Relaxed structures: NbGa3

A uniaxial stress strained NbGa3 along [001]. Positive strain is tensile. The atoms and the rest of the lattice relaxed, so that the only stress is the imposed one.

NbGa3 (I4/mmm), relaxed in r2SCAN (our DFT code):
{"group": "I4/mmm", "cell": {"a": 3.791, "c": 8.721}, "sites": [["Ga", "2b", 0, 0, 0.5], ["Ga", "4d", 0, 0.5, 0.25], ["Nb", "2a", 0, 0, 0]]}

NbGa3 (I4/mmm), relaxed in r2SCAN+rVV10 (VASP):
{"group": "I4/mmm", "cell": {"a": 3.787, "c": 8.699}, "sites": [["Ga", "2b", 0, 0, 0.5], ["Ga", "4d", 0, 0.5, 0.25], ["Nb", "2a", 0, 0, 0]]}

NbGa3 (I4/mmm), relaxed in HSE06 (our DFT code):
{"group": "I4/mmm", "cell": {"a": 3.796, "c": 8.713}, "sites": [["Ga", "2b", 0, 0, 0.5], ["Ga", "4d", 0, 0.5, 0.25], ["Nb", "2a", 0, 0, 0]]}

NbGa3 (I4/mmm), relaxed in HSEsol (our DFT code):
{"group": "I4/mmm", "cell": {"a": 3.763, "c": 8.638}, "sites": [["Ga", "2b", 0, 0, 0.5], ["Ga", "4d", 0, 0.5, 0.25], ["Nb", "2a", 0, 0, 0]]}

NbGa3 (I4/mmm), -0.8% uniaxial strain along [001], relaxed in r2SCAN (our DFT code):
{"group": "I4/mmm", "cell": {"a": 3.796, "c": 8.651}, "sites": [["Ga", "2b", 0, 0, 0.5], ["Ga", "4d", 0, 0.5, 0.25], ["Nb", "2a", 0, 0, 0]]}

NbGa3 (I4/mmm), -0.8% uniaxial strain along [001], relaxed in PBEsol (our DFT code):
{"group": "I4/mmm", "cell": {"a": 3.778, "c": 8.607}, "sites": [["Ga", "2b", 0, 0, 0.5], ["Ga", "4d", 0, 0.5, 0.25], ["Nb", "2a", 0, 0, 0]]}

NbGa3 (I4/mmm), -0.8% uniaxial strain along [001], relaxed in r2SCAN+rVV10 (VASP):
{"group": "I4/mmm", "cell": {"a": 3.792, "c": 8.629}, "sites": [["Ga", "2b", 0, 0, 0.5], ["Ga", "4d", 0, 0.5, 0.25], ["Nb", "2a", 0, 0, 0]]}

NbGa3 (I4/mmm), -0.8% uniaxial strain along [001], relaxed in HSE06 (our DFT code):
{"group": "I4/mmm", "cell": {"a": 3.801, "c": 8.643}, "sites": [["Ga", "2b", 0, 0, 0.5], ["Ga", "4d", 0, 0.5, 0.25], ["Nb", "2a", 0, 0, 0]]}

NbGa3 (I4/mmm), -0.8% uniaxial strain along [001], relaxed in HSEsol (our DFT code):
{"group": "I4/mmm", "cell": {"a": 3.767, "c": 8.569}, "sites": [["Ga", "2b", 0, 0, 0.5], ["Ga", "4d", 0, 0.5, 0.25], ["Nb", "2a", 0, 0, 0]]}

NbGa3 (I4/mmm), +0.8% uniaxial strain along [001], relaxed in r2SCAN (our DFT code):
{"group": "I4/mmm", "cell": {"a": 3.787, "c": 8.791}, "sites": [["Ga", "2b", 0, 0, 0.5], ["Ga", "4d", 0, 0.5, 0.25], ["Nb", "2a", 0, 0, 0]]}

NbGa3 (I4/mmm), +0.8% uniaxial strain along [001], relaxed in PBEsol (our DFT code):
{"group": "I4/mmm", "cell": {"a": 3.769, "c": 8.746}, "sites": [["Ga", "2b", 0, 0, 0.5], ["Ga", "4d", 0, 0.5, 0.25], ["Nb", "2a", 0, 0, 0]]}

NbGa3 (I4/mmm), +0.8% uniaxial strain along [001], relaxed in r2SCAN+rVV10 (VASP):
{"group": "I4/mmm", "cell": {"a": 3.782, "c": 8.768}, "sites": [["Ga", "2b", 0, 0, 0.5], ["Ga", "4d", 0, 0.5, 0.25], ["Nb", "2a", 0, 0, 0]]}

NbGa3 (I4/mmm), +0.8% uniaxial strain along [001], relaxed in HSE06 (our DFT code):
{"group": "I4/mmm", "cell": {"a": 3.792, "c": 8.783}, "sites": [["Ga", "2b", 0, 0, 0.5], ["Ga", "4d", 0, 0.5, 0.25], ["Nb", "2a", 0, 0, 0]]}

NbGa3 (I4/mmm), +0.8% uniaxial strain along [001], relaxed in HSEsol (our DFT code):
{"group": "I4/mmm", "cell": {"a": 3.759, "c": 8.707}, "sites": [["Ga", "2b", 0, 0, 0.5], ["Ga", "4d", 0, 0.5, 0.25], ["Nb", "2a", 0, 0, 0]]}

NbGa3 (I4/mmm), +1.6% uniaxial strain along [001], relaxed in r2SCAN (our DFT code):
{"group": "I4/mmm", "cell": {"a": 3.783, "c": 8.86}, "sites": [["Ga", "2b", 0, 0, 0.5], ["Ga", "4d", 0, 0.5, 0.25], ["Nb", "2a", 0, 0, 0]]}

NbGa3 (I4/mmm), +1.6% uniaxial strain along [001], relaxed in PBEsol (our DFT code):
{"group": "I4/mmm", "cell": {"a": 3.765, "c": 8.815}, "sites": [["Ga", "2b", 0, 0, 0.5], ["Ga", "4d", 0, 0.5, 0.25], ["Nb", "2a", 0, 0, 0]]}

NbGa3 (I4/mmm), +1.6% uniaxial strain along [001], relaxed in r2SCAN+rVV10 (VASP):
{"group": "I4/mmm", "cell": {"a": 3.778, "c": 8.838}, "sites": [["Ga", "2b", 0, 0, 0.5], ["Ga", "4d", 0, 0.5, 0.25], ["Nb", "2a", 0, 0, 0]]}

NbGa3 (I4/mmm), +1.6% uniaxial strain along [001], relaxed in HSE06 (our DFT code):
{"group": "I4/mmm", "cell": {"a": 3.788, "c": 8.852}, "sites": [["Ga", "2b", 0, 0, 0.5], ["Ga", "4d", 0, 0.5, 0.25], ["Nb", "2a", 0, 0, 0]]}

NbGa3 (I4/mmm), +1.6% uniaxial strain along [001], relaxed in HSEsol (our DFT code):
{"group": "I4/mmm", "cell": {"a": 3.755, "c": 8.776}, "sites": [["Ga", "2b", 0, 0, 0.5], ["Ga", "4d", 0, 0.5, 0.25], ["Nb", "2a", 0, 0, 0]]}

NbGa3 (I4/mmm), +1.6% uniaxial strain along [001], other dimensions held, relaxed in r2SCAN (our DFT code):
{"group": "I4/mmm", "cell": {"a": 3.791, "c": 8.86}, "sites": [["Ga", "2b", 0, 0, 0.5], ["Ga", "4d", 0, 0.5, 0.25], ["Nb", "2a", 0, 0, 0]]}

NbGa3 (I4/mmm), +1.6% uniaxial strain along [001], other dimensions held, relaxed in PBEsol (our DFT code):
{"group": "I4/mmm", "cell": {"a": 3.774, "c": 8.815}, "sites": [["Ga", "2b", 0, 0, 0.5], ["Ga", "4d", 0, 0.5, 0.25], ["Nb", "2a", 0, 0, 0]]}

NbGa3 (I4/mmm), +1.6% uniaxial strain along [001], other dimensions held, relaxed in r2SCAN+rVV10 (VASP):
{"group": "I4/mmm", "cell": {"a": 3.787, "c": 8.838}, "sites": [["Ga", "2b", 0, 0, 0.5], ["Ga", "4d", 0, 0.5, 0.25], ["Nb", "2a", 0, 0, 0]]}

NbGa3 (I4/mmm), +1.6% uniaxial strain along [001], other dimensions held, relaxed in HSE06 (our DFT code):
{"group": "I4/mmm", "cell": {"a": 3.796, "c": 8.852}, "sites": [["Ga", "2b", 0, 0, 0.5], ["Ga", "4d", 0, 0.5, 0.25], ["Nb", "2a", 0, 0, 0]]}

NbGa3 (I4/mmm), +1.6% uniaxial strain along [001], other dimensions held, relaxed in HSEsol (our DFT code):
{"group": "I4/mmm", "cell": {"a": 3.763, "c": 8.776}, "sites": [["Ga", "2b", 0, 0, 0.5], ["Ga", "4d", 0, 0.5, 0.25], ["Nb", "2a", 0, 0, 0]]}
